Relaxed structures: KAuSe2

Biaxial strain was applied to KAuSe2 in the (100) plane. Positive strain is tensile. The atoms and the rest of the lattice relaxed, so that the only stress is the imposed one.

KAuSe2 (P4/mbm), relaxed in BEEF-vdW (VASP):
{"group": "P4/mbm", "cell": {"a": 7.932, "c": 3.774}, "sites": [["Au", "2d", 0, 0.5, 0], ["K", "2a", 0, 0, 0], ["Se", "4h", 0.1512, 0.6512, 0.5]]}

KAuSe2 (P4/mbm), relaxed in LDA (Quantum ESPRESSO):
{"group": "P4/mbm", "cell": {"a": 7.448, "c": 3.655}, "sites": [["Au", "2d", 0, 0.5, 0], ["K", "2a", 0, 0, 0], ["Se", "4h", 0.1571, 0.6571, 0.5]]}

KAuSe2 (P4/mbm), relaxed in r2SCAN+D3(BJ) (our DFT code):
{"group": "P4/mbm", "cell": {"a": 7.644, "c": 3.676}, "sites": [["Au", "2d", 0, 0.5, 0], ["K", "2a", 0, 0, 0], ["Se", "4h", 0.155, 0.655, 0.5]]}

KAuSe2 (P4/mbm), relaxed in HISS (our DFT code):
{"group": "P4/mbm", "cell": {"a": 7.849, "c": 3.665}, "sites": [["Au", "2d", 0, 0.5, 0], ["K", "2a", 0, 0, 0], ["Se", "4h", 0.1489, 0.6489, 0.5]]}

KAuSe2 (P4/mbm), relaxed in optB88-vdW (SIESTA):
{"group": "P4/mbm", "cell": {"a": 7.645, "c": 3.744}, "sites": [["Au", "2d", 0, 0.5, 0], ["K", "2a", 0, 0, 0], ["Se", "4h", 0.1613, 0.6613, 0.5]]}

KAuSe2 (P4/mbm), -1% biaxial strain in the (100) plane, relaxed in r2SCAN (our DFT code):
{"group": "Pbam", "cell": {"a": 7.699, "b": 7.845, "c": 3.657}, "sites": [["Au", "2c", 0, 0.5, 0], ["K", "2a", 0, 0, 0], ["Se", "4h", 0.1532, 0.3465, 0.5]]}

KAuSe2 (P4/mbm), -1% biaxial strain in the (100) plane, relaxed in PBEsol (our DFT code):
{"group": "Pbam", "cell": {"a": 7.583, "b": 7.73, "c": 3.654}, "sites": [["Au", "2c", 0, 0.5, 0], ["K", "2a", 0, 0, 0], ["Se", "4h", 0.1541, 0.3454, 0.5]]}

KAuSe2 (P4/mbm), -1% biaxial strain in the (100) plane, relaxed in BEEF-vdW (VASP):
{"group": "Pbam", "cell": {"a": 7.852, "b": 8.003, "c": 3.736}, "sites": [["Au", "2c", 0, 0.5, 0], ["K", "2a", 0, 0, 0], ["Se", "4h", 0.1522, 0.3474, 0.5]]}

KAuSe2 (P4/mbm), -1% biaxial strain in the (100) plane, relaxed in LDA (Quantum ESPRESSO):
{"group": "Pbam", "cell": {"a": 7.373, "b": 7.521, "c": 3.619}, "sites": [["Au", "2c", 0, 0.5, 0], ["K", "2a", 0, 0, 0], ["Se", "4h", 0.1579, 0.3413, 0.5]]}

KAuSe2 (P4/mbm), -1% biaxial strain in the (100) plane, relaxed in HSE06 (our DFT code):
{"group": "Pbam", "cell": {"a": 7.807, "b": 7.953, "c": 3.655}, "sites": [["Au", "2c", 0, 0.5, 0], ["K", "2a", 0, 0, 0], ["Se", "4h", 0.15, 0.3502, 0.5]]}

KAuSe2 (P4/mbm), -1% biaxial strain in the (100) plane, relaxed in HISS (our DFT code):
{"group": "Pbam", "cell": {"a": 7.771, "b": 7.913, "c": 3.628}, "sites": [["Au", "2c", 0, 0.5, 0], ["K", "2a", 0, 0, 0], ["Se", "4h", 0.1501, 0.3499, 0.5]]}

KAuSe2 (P4/mbm), -2% biaxial strain in the (100) plane, relaxed in r2SCAN (our DFT code):
{"group": "Pbam", "cell": {"a": 7.621, "b": 7.916, "c": 3.62}, "sites": [["Au", "2c", 0, 0.5, 0], ["K", "2a", 0, 0, 0], ["Se", "4h", 0.1541, 0.345, 0.5]]}

KAuSe2 (P4/mbm), -2% biaxial strain in the (100) plane, relaxed in PBEsol (our DFT code):
{"group": "Pbam", "cell": {"a": 7.506, "b": 7.804, "c": 3.617}, "sites": [["Au", "2c", 0, 0.5, 0], ["K", "2a", 0, 0, 0], ["Se", "4h", 0.155, 0.3438, 0.5]]}

KAuSe2 (P4/mbm), -2% biaxial strain in the (100) plane, relaxed in BEEF-vdW (VASP):
{"group": "Pbam", "cell": {"a": 7.773, "b": 8.077, "c": 3.698}, "sites": [["Au", "2c", 0, 0.5, 0], ["K", "2a", 0, 0, 0], ["Se", "4h", 0.153, 0.3459, 0.5]]}

KAuSe2 (P4/mbm), -2% biaxial strain in the (100) plane, relaxed in LDA (Quantum ESPRESSO):
{"group": "Pbam", "cell": {"a": 7.299, "b": 7.597, "c": 3.582}, "sites": [["Au", "2c", 0, 0.5, 0], ["K", "2a", 0, 0, 0], ["Se", "4h", 0.1587, 0.3396, 0.5]]}

KAuSe2 (P4/mbm), -2% biaxial strain in the (100) plane, relaxed in HSE06 (our DFT code):
{"group": "Pbam", "cell": {"a": 7.728, "b": 8.022, "c": 3.618}, "sites": [["Au", "2c", 0, 0.5, 0], ["K", "2a", 0, 0, 0], ["Se", "4h", 0.1511, 0.3488, 0.5]]}

KAuSe2 (P4/mbm), -2% biaxial strain in the (100) plane, relaxed in HISS (our DFT code):
{"group": "Pbam", "cell": {"a": 7.693, "b": 7.979, "c": 3.592}, "sites": [["Au", "2c", 0, 0.5, 0], ["K", "2a", 0, 0, 0], ["Se", "4h", 0.1512, 0.3485, 0.5]]}

KAuSe2 (P4/mbm), -3% biaxial strain in the (100) plane, relaxed in r2SCAN (our DFT code):
{"group": "Pbam", "cell": {"a": 7.544, "b": 7.991, "c": 3.583}, "sites": [["Au", "2c", 0, 0.5, 0], ["K", "2a", 0, 0, 0], ["Se", "4h", 0.1548, 0.3434, 0.5]]}

KAuSe2 (P4/mbm), -3% biaxial strain in the (100) plane, relaxed in PBEsol (our DFT code):
{"group": "Pbam", "cell": {"a": 7.43, "b": 7.882, "c": 3.58}, "sites": [["Au", "2c", 0, 0.5, 0], ["K", "2a", 0, 0, 0], ["Se", "4h", 0.1557, 0.3422, 0.5]]}

KAuSe2 (P4/mbm), -3% biaxial strain in the (100) plane, relaxed in BEEF-vdW (VASP):
{"group": "Pbam", "cell": {"a": 7.693, "b": 8.155, "c": 3.661}, "sites": [["Au", "2c", 0, 0.5, 0], ["K", "2a", 0, 0, 0], ["Se", "4h", 0.1537, 0.3443, 0.5]]}

KAuSe2 (P4/mbm), -3% biaxial strain in the (100) plane, relaxed in LDA (Quantum ESPRESSO):
{"group": "Pbam", "cell": {"a": 7.224, "b": 7.678, "c": 3.546}, "sites": [["Au", "2c", 0, 0.5, 0], ["K", "2a", 0, 0, 0], ["Se", "4h", 0.1593, 0.3379, 0.5]]}

KAuSe2 (P4/mbm), -3% biaxial strain in the (100) plane, relaxed in r2SCAN+D3(BJ) (our DFT code):
{"group": "Pbam", "cell": {"a": 7.415, "b": 7.855, "c": 3.567}, "sites": [["Au", "2c", 0, 0.5, 0], ["K", "2a", 0, 0, 0], ["Se", "4h", 0.1574, 0.3402, 0.5]]}

KAuSe2 (P4/mbm), -3% biaxial strain in the (100) plane, relaxed in HSE06 (our DFT code):
{"group": "Pbam", "cell": {"a": 7.65, "b": 8.095, "c": 3.582}, "sites": [["Au", "2c", 0, 0.5, 0], ["K", "2a", 0, 0, 0], ["Se", "4h", 0.1521, 0.3474, 0.5]]}

KAuSe2 (P4/mbm), -3% biaxial strain in the (100) plane, relaxed in HISS (our DFT code):
{"group": "Pbam", "cell": {"a": 7.614, "b": 8.048, "c": 3.555}, "sites": [["Au", "2c", 0, 0.5, 0], ["K", "2a", 0, 0, 0], ["Se", "4h", 0.1522, 0.347, 0.5]]}

KAuSe2 (P4/mbm), -3% biaxial strain in the (100) plane, relaxed in optB88-vdW (SIESTA):
{"group": "Pbam", "cell": {"a": 7.416, "b": 7.869, "c": 3.632}, "sites": [["Au", "2c", 0, 0.5, 0], ["K", "2a", 0, 0, 0], ["Se", "4h", 0.1634, 0.3339, 0.5]]}

KAuSe2 (P4/mbm), -3% biaxial strain in the (100) plane, other dimensions held, relaxed in r2SCAN (our DFT code):
{"group": "Pbam", "cell": {"a": 7.544, "b": 7.777, "c": 3.583}, "sites": [["Au", "2c", 0, 0.5, 0], ["K", "2a", 0, 0, 0], ["Se", "4h", 0.1571, 0.3417, 0.5]]}

KAuSe2 (P4/mbm), -3% biaxial strain in the (100) plane, other dimensions held, relaxed in PBEsol (our DFT code):
{"group": "Pbam", "cell": {"a": 7.43, "b": 7.66, "c": 3.58}, "sites": [["Au", "2c", 0, 0.5, 0], ["K", "2a", 0, 0, 0], ["Se", "4h", 0.1583, 0.3404, 0.5]]}

KAuSe2 (P4/mbm), -3% biaxial strain in the (100) plane, other dimensions held, relaxed in BEEF-vdW (VASP):
{"group": "Pbam", "cell": {"a": 7.693, "b": 7.931, "c": 3.661}, "sites": [["Au", "2c", 0, 0.5, 0], ["K", "2a", 0, 0, 0], ["Se", "4h", 0.156, 0.3427, 0.5]]}

KAuSe2 (P4/mbm), -3% biaxial strain in the (100) plane, other dimensions held, relaxed in LDA (Quantum ESPRESSO):
{"group": "Pbam", "cell": {"a": 7.224, "b": 7.448, "c": 3.546}, "sites": [["Au", "2c", 0, 0.5, 0], ["K", "2a", 0, 0, 0], ["Se", "4h", 0.1624, 0.3361, 0.5]]}

KAuSe2 (P4/mbm), -3% biaxial strain in the (100) plane, other dimensions held, relaxed in HSE06 (our DFT code):
{"group": "Pbam", "cell": {"a": 7.65, "b": 7.886, "c": 3.582}, "sites": [["Au", "2c", 0, 0.5, 0], ["K", "2a", 0, 0, 0], ["Se", "4h", 0.1539, 0.3454, 0.5]]}

KAuSe2 (P4/mbm), -3% biaxial strain in the (100) plane, other dimensions held, relaxed in HISS (our DFT code):
{"group": "Pbam", "cell": {"a": 7.614, "b": 7.85, "c": 3.555}, "sites": [["Au", "2c", 0, 0.5, 0], ["K", "2a", 0, 0, 0], ["Se", "4h", 0.154, 0.3452, 0.5]]}
